Relaxed structures: Ga4Al3P3As4

In Ga4Al3P3As4, every P atom was replaced by N or Sb. Each began in the structure of Ga4Al3P3As4, and the atoms and the lattice relaxed within its symmetry.

Ga4Al3P3As4 (Imm2), relaxed in PBEsol (VASP):
{"group": "Imm2", "cell": {"a": 3.945, "b": 3.946, "c": 38.979}, "sites": [["Al", "2b", 0, 0.5, 0.2882], ["Al", "2b", 0, 0.5, 0.572], ["Al", "2b", 0, 0.5, 0.7143], ["As", "2a", 0, 0, 0.1089], ["As", "2a", 0, 0, 0.2513], ["As", "2a", 0, 0, 0.5351], ["As", "2a", 0, 0, 0.9615], ["Ga", "2b", 0, 0.5, 0.1458], ["Ga", "2b", 0, 0.5, 0.4248], ["Ga", "2b", 0, 0.5, 0.8567], ["Ga", "2b", 0, 0.5, 0.9982], ["P", "2a", 0, 0, 0.3908], ["P", "2a", 0, 0, 0.6801], ["P", "2a", 0, 0, 0.8224]]}

Ga4Al3N3As4 (Imm2), relaxed in PBEsol (VASP):
{"group": "Imm2", "cell": {"a": 3.669, "b": 3.681, "c": 35.093}, "sites": [["Al", "2b", 0, 0.5, 0.2847], ["Al", "2b", 0, 0.5, 0.4235], ["Al", "2b", 0, 0.5, 0.6986], ["As", "2a", 0, 0, 0.2418], ["As", "2a", 0, 0, 0.3803], ["As", "2a", 0, 0, 0.5534], ["As", "2a", 0, 0, 0.9674], ["Ga", "2b", 0, 0.5, 0.0104], ["Ga", "2b", 0, 0.5, 0.1494], ["Ga", "2b", 0, 0.5, 0.5965], ["Ga", "2b", 0, 0.5, 0.8366], ["N", "2a", 0, 0, 0.1245], ["N", "2a", 0, 0, 0.6742], ["N", "2a", 0, 0, 0.8087]]}

Ga4Al3Sb3As4 (Imm2), relaxed in PBEsol (VASP):
{"group": "Imm2", "cell": {"a": 4.16, "b": 4.162, "c": 40.917}, "sites": [["Al", "2a", 0, 0, 0.2858], ["Al", "2a", 0, 0, 0.4304], ["Al", "2a", 0, 0, 0.7186], ["As", "2b", 0, 0.5, 0.2522], ["As", "2b", 0, 0.5, 0.3971], ["As", "2b", 0, 0.5, 0.5304], ["As", "2b", 0, 0.5, 0.9636], ["Ga", "2a", 0, 0, 0.1408], ["Ga", "2a", 0, 0, 0.5638], ["Ga", "2a", 0, 0, 0.8636], ["Ga", "2a", 0, 0, 0.997], ["Sb", "2b", 0, 0.5, 0.1024], ["Sb", "2b", 0, 0.5, 0.6793], ["Sb", "2b", 0, 0.5, 0.825]]}
